Relaxed structures: Ag2CdSiSSe3

In Ag2CdSiSSe3, one Cd atom in 4 was replaced by Na, Cu or Sb. All runs used one cell of 32 atoms, in which the atoms and the lattice relaxed.

Ag2CdSiSSe3 (Cm), relaxed in r2SCAN:
{"group": "Cm", "cell": {"a": 8.094, "b": 8.196, "c": 7.186, "beta": 123.76}, "sites": [["Ag", "4b", 0.4942, 0.2677, 0.0004], ["Cd", "2a", 0.4977, 0, 0.4853], ["S", "2a", 0.1114, 0, 0.2744], ["Se", "2a", 0.1599, 0.5, 0.2461], ["Se", "4b", 0.1076, 0.2214, 0.7175], ["Si", "2a", 0.0004, 0, 0.4841]]}

Ag2CdSiSSe3 (Cm), relaxed in r2SCAN+D4:
{"group": "Cm", "cell": {"a": 8.058, "b": 8.159, "c": 7.151, "beta": 123.74}, "sites": [["Ag", "4b", 0.4927, 0.2684, 0.0006], ["Cd", "2a", 0.4994, 0, 0.4848], ["S", "2a", 0.1133, 0, 0.2751], ["Se", "2a", 0.16, 0.5, 0.2441], ["Se", "4b", 0.1069, 0.2219, 0.7181], ["Si", "2a", 0.001, 0, 0.4844]]}

Na substituting for Cd in Ag2CdSiSSe3 (Cm), 1 in 4, relaxed in r2SCAN:
32
Lattice="0 8.2612 0 -8.2029 -4.1306 5.8343 8.2948 -4.1306 5.8368" pbc="T T T"
S -0.408 0 1.475
Se 0.313 4.131 1.515
Na 2.134 0 2.398
Si -2.049 0 2.77
Cd -2.016 4.131 2.899
Si 2.149 4.131 2.949
Se 2.088 -2.228 4.141
Se 2.088 2.228 4.141
Se -2.025 -1.799 4.212
Se -2.025 1.799 4.212
Ag 0.085 -2.222 5.807
Ag 4.054 -1.918 5.822
Ag 4.054 1.918 5.822
Ag 0.085 2.222 5.807
Ag 8.179 -2.123 5.855
Ag -4.081 -1.841 5.869
Ag -4.081 1.841 5.869
Ag 8.179 2.123 5.855
Se -3.504 -4.131 7.07
Se 4.361 -4.131 7.295
Se 0.374 0 7.315
S -0.031 -4.131 7.465
S -4.294 0 7.52
S 3.955 0 7.488
Si -1.854 -4.131 8.584
Cd -1.937 0 8.711
Si 2.198 0 8.716
Cd 2.17 -4.131 8.784
Se -2.022 -5.928 10.021
Se -2.022 -2.333 10.021
Se 2.131 -6.451 10.136
Se 2.131 -1.811 10.136

Na substituting for Cd in Ag2CdSiSSe3 (Cm), 1 in 4, relaxed in PBEsol:
32
Lattice="0 8.1964 0 -8.1907 -4.0982 5.7222 8.2619 -4.0982 5.6958" pbc="T T T"
S -0.392 0 1.436
Se 0.277 4.098 1.463
Na 2.19 0 2.228
Si -2.048 0 2.725
Cd -2.018 4.098 2.867
Si 2.125 4.098 2.898
Se 2.063 -2.169 4.056
Se 2.063 2.169 4.056
Se -2.032 -1.795 4.179
Se -2.032 1.795 4.179
Ag 0.086 -2.203 5.688
Ag 8.132 -2.114 5.72
Ag 4.019 -1.895 5.695
Ag -4.104 -1.801 5.75
Ag -4.104 1.801 5.75
Ag 4.019 1.895 5.695
Ag 8.132 2.114 5.72
Ag 0.086 2.203 5.688
Se -3.438 -4.098 6.802
Se 4.333 -4.098 7.09
Se 0.341 0 7.128
S -0.006 -4.098 7.278
S 3.946 0 7.304
S -4.286 0 7.369
Si -1.845 -4.098 8.389
Cd -1.934 0 8.539
Si 2.175 0 8.527
Cd 2.174 -4.098 8.587
Se -2.055 -5.889 9.838
Se -2.055 -2.308 9.838
Se 2.087 -6.383 9.952
Se 2.087 -1.814 9.952

Cu substituting for Cd in Ag2CdSiSSe3 (Cm), 1 in 4, spin-polarized, relaxed in r2SCAN:
32
Lattice="0 8.1019 0 -7.9447 -4.0509 5.9943 8.0201 -4.0509 5.9792" pbc="T T T"
Ag -0.008 1.738 0.054
Ag -0.008 6.364 0.054
Se 0.285 4.051 1.391
S -0.071 0 1.835
Si 2.073 4.051 2.831
Cu 1.977 0 2.917
Cd -1.922 4.051 2.877
Si -1.895 0 2.955
Se 2.017 -2.162 4.118
Se 2.017 2.162 4.118
Se -1.973 -1.821 4.339
Se -1.973 1.821 4.339
Ag 0.137 -2.202 5.935
Ag 3.876 -1.9 5.932
Ag 3.876 1.9 5.932
Ag 0.137 2.202 5.935
Ag -3.978 -2.02 6.048
Ag -3.978 2.02 6.048
Se 4.362 -4.051 7.449
Se 0.317 0 7.441
S -0.217 -4.051 7.619
S -4.145 0 7.56
S 3.829 0 7.595
Se -3.841 -4.051 7.7
Si -1.909 -4.051 8.939
Cd 2.077 -4.051 8.861
Cd -1.932 0 8.888
Si 2.11 0 8.864
Se 2.061 -6.306 10.274
Se -1.922 -5.864 10.338
Se -1.922 -2.237 10.338
Se 2.061 -1.796 10.274

Cu substituting for Cd in Ag2CdSiSSe3 (Cm), 1 in 4, spin-polarized, relaxed in PBEsol:
32
Lattice="0 8.0474 0 -7.8912 -4.0237 5.8901 7.9632 -4.0237 5.8713" pbc="T T T"
Ag -0.019 1.76 0.053
Ag -0.019 6.287 0.053
Se 0.269 4.024 1.359
S -0.041 0 1.746
Cu 1.959 0 2.845
Cd -1.92 4.024 2.834
Si 2.058 4.024 2.818
Si -1.866 0 2.882
Se 2.004 -2.107 4.08
Se 2.004 2.107 4.08
Se -1.951 -1.816 4.284
Se -1.951 1.816 4.284
Ag 0.132 -2.183 5.838
Ag 3.859 -1.891 5.84
Ag 3.859 1.891 5.84
Ag 0.132 2.183 5.838
Ag -3.943 -1.977 5.944
Ag -3.943 1.977 5.944
Se 4.312 -4.024 7.282
Se 0.294 0 7.284
S -0.194 -4.024 7.449
S -4.109 0 7.417
S 3.812 0 7.433
Se -3.841 -4.024 7.507
Cd 2.061 -4.024 8.699
Cd -1.92 0 8.736
Si 2.089 0 8.712
Si -1.909 -4.024 8.755
Se 2.044 -6.246 10.127
Se 2.044 -1.801 10.127
Se -1.922 -5.833 10.175
Se -1.922 -2.215 10.175

Cu substituting for Cd in Ag2CdSiSSe3 (Cm), 1 in 4, spin-polarized, relaxed in r2SCAN+D4:
32
Lattice="0 8.0619 0 -7.9075 -4.031 5.971 7.9801 -4.031 5.9526" pbc="T T T"
Ag -0.015 1.717 0.053
Ag -0.015 6.345 0.053
Se 0.287 4.031 1.368
S -0.064 0 1.834
Si 2.064 4.031 2.814
Si -1.886 0 2.946
Cu 1.972 0 2.91
Cd -1.9 4.031 2.861
Se 2.004 -2.149 4.1
Se 2.004 2.149 4.1
Se -1.966 -1.816 4.327
Se -1.966 1.816 4.327
Ag 0.135 -2.2 5.911
Ag 3.847 -1.886 5.909
Ag 3.847 1.886 5.909
Ag 0.135 2.2 5.911
Ag -3.963 -2.011 6.023
Ag -3.963 2.011 6.023
Se 4.343 -4.031 7.408
Se 0.314 0 7.4
S -4.119 0 7.524
S -0.213 -4.031 7.591
S 3.817 0 7.565
Se -3.826 -4.031 7.667
Cd 2.074 -4.031 8.819
Cd -1.918 0 8.849
Si 2.098 0 8.827
Si -1.902 -4.031 8.906
Se 2.045 -6.271 10.234
Se 2.045 -1.791 10.234
Se -1.921 -5.839 10.302
Se -1.921 -2.222 10.302

Sb substituting for Cd in Ag2CdSiSSe3 (Cm), 1 in 4, spin-polarized, relaxed in r2SCAN:
32
Lattice="0 8.2504 0 -8.3091 -4.1252 5.7731 8.4427 -4.1252 5.8325" pbc="T T T"
Ag -0.016 1.877 0.082
Ag -0.016 6.373 0.082
Se 0.327 4.125 1.463
S -0.439 0 1.671
Sb 2.25 0 2.442
Cd -2.047 4.125 2.842
Si 2.202 4.125 2.797
Si -2.185 0 2.854
Se 2.165 -2.246 4.115
Se 2.165 2.246 4.115
Se -2.163 -1.836 4.239
Se -2.163 1.836 4.239
Ag 0.017 -2.158 5.706
Ag 0.017 2.158 5.706
Ag 4.223 -1.882 5.757
Ag 4.223 1.882 5.757
Ag -4.302 -1.981 5.851
Ag -4.302 1.981 5.851
Se -3.499 -4.125 7.222
Se 4.475 -4.125 7.234
Se 0.428 0 7.223
S -0.012 -4.125 7.351
S -4.317 0 7.394
S 4.04 0 7.428
Si -1.715 -4.125 8.646
Cd 2.226 -4.125 8.64
Cd -1.911 0 8.6
Si 2.261 0 8.623
Se 2.163 -6.427 10.013
Se -1.902 -5.96 10.008
Se -1.902 -2.29 10.008
Se 2.163 -1.823 10.013

Sb substituting for Cd in Ag2CdSiSSe3 (Cm), 1 in 4, spin-polarized, relaxed in PBEsol:
32
Lattice="0 8.2122 0 -8.2604 -4.1061 5.6444 8.3877 -4.1061 5.6946" pbc="T T T"
Ag 0.011 1.899 0.094
Ag 0.011 6.313 0.094
Se 0.296 4.106 1.437
S -0.44 0 1.577
Sb 2.193 0 2.276
Si -2.183 0 2.791
Cd -2.053 4.106 2.801
Si 2.186 4.106 2.77
Se 2.142 -2.181 4.034
Se 2.142 2.181 4.034
Se -2.159 -1.834 4.184
Se -2.159 1.834 4.184
Ag 0.024 -2.143 5.573
Ag 4.187 -1.871 5.611
Ag 4.187 1.871 5.611
Ag 0.024 2.143 5.573
Ag -4.284 -1.971 5.758
Ag -4.284 1.971 5.758
Se -3.472 -4.106 7.01
Se 4.434 -4.106 7.007
Se 0.4 0 7.034
S 0.006 -4.106 7.129
S -4.279 0 7.226
S 4.032 0 7.223
Si -1.694 -4.106 8.446
Cd 2.212 -4.106 8.414
Cd -1.907 0 8.42
Si 2.246 0 8.423
Se 2.156 -6.375 9.808
Se -1.887 -5.942 9.816
Se -1.887 -2.27 9.816
Se 2.156 -1.837 9.808

Sb substituting for Cd in Ag2CdSiSSe3 (Cm), 1 in 4, spin-polarized, relaxed in r2SCAN+D4:
32
Lattice="0 8.2076 0 -8.2718 -4.1038 5.72 8.4239 -4.1038 5.8066" pbc="T T T"
Ag -0.045 1.852 0.091
Ag -0.045 6.356 0.091
Se 0.338 4.104 1.443
S -0.404 0 1.699
Sb 2.298 0 2.398
Si -2.169 0 2.843
Cd -2.01 4.104 2.825
Si 2.201 4.104 2.789
Se 2.157 -2.223 4.093
Se 2.157 2.223 4.093
Se -2.178 -1.831 4.225
Se -2.178 1.831 4.225
Ag 0.001 -2.158 5.654
Ag 4.2 -1.859 5.717
Ag 4.2 1.859 5.717
Ag 0.001 2.158 5.654
Ag -4.329 -1.976 5.82
Ag -4.329 1.976 5.82
Se -3.426 -4.104 7.138
Se 0.457 0 7.15
Se 4.499 -4.104 7.171
S 0.033 -4.104 7.299
S -4.277 0 7.346
S 4.061 0 7.394
Cd -1.867 0 8.52
Si -1.667 -4.104 8.587
Cd 2.268 -4.104 8.576
Si 2.272 0 8.564
Se 2.15 -6.389 9.948
Se -1.884 -5.936 9.938
Se -1.884 -2.272 9.938
Se 2.15 -1.819 9.948
